Trigonal Cd3BeS3Se from first principles

This crystal was built from Cd3HgS3Se (P3m1; itself made from CdS by substitution) by replacing Hg by Be.

Method
The geometry is from PBEsol (GPAW, 550 eV cutoff) under symmetry constraints. Single-point runs followed with the hybrid HSE06 (VASP). Values from the machine-learned potential PET-MAD-S 1.6 follow a separate relaxation.

Computing times, on virtual CPUs of a shared server
Method | k-points | One run
PBEsol (GPAW) | 8×8×2 | 84 s on 2 CPUs
r2SCAN (GPAW) | 8×8×2 | 8.8 min on 6 CPUs
HSE06 (VASP) | 4×4×1 | not given
PET-MAD-S 1.6 | n/a | under 1 s on 1 CPU
One run is the wall time to compute the 8-atom cell from scratch, at fixed geometry with those k-points, plus any analysis of its bands, orbitals and charges, which differs between methods.

A machine-learned potential finds that this structure, once disturbed, distorts and gains at least 53 meV per atom. The formation energy's elemental references include the S8 molecule.

Structure
The crystal is trigonal (P3m1). Its primitive cell in fractional coordinates:
a, b, c = 3.964, 3.964, 13.357 Å; α, β, γ = 90°, 90°, 120°
S 0.6667 0.3333 0.7959
S 0 0 0.0577
S 0.6667 0.3333 0.3176
Se 0 0 0.5898
Cd 0.6667 0.3333 0.9833
Cd 0 0 0.2438
Cd 0.6667 0.3333 0.5029
Be 0 0 0.7549

Stability
At 0 K, PET-MAD-S 1.6 finds it unstable, with imaginary vibration in a supercell of 32 atoms (down to 69i cm⁻¹).

Properties
Property | Method and value
Band gap (eV) | PBEsol gives 0.95, HSE06 gives 2.04
Formation energy (eV/atom) | PBEsol gives −0.598, PET-MAD-S 1.6 gives −0.771
Volume per atom (Å³) | PBEsol gives 22.72, PET-MAD-S 1.6 gives 23.34
Bulk modulus (GPa) | PET-MAD-S 1.6 gives 60
Harmonic-mean electron mass (m_e) | PBEsol gives 0.140

In PBEsol the gap is direct; the valence edge is mainly Se p; the conduction edge is mainly S s and Cd s. In ABINIT, PBEsol gives a band gap of 0.71 eV and a harmonic-mean electron mass of 1.056 m_e.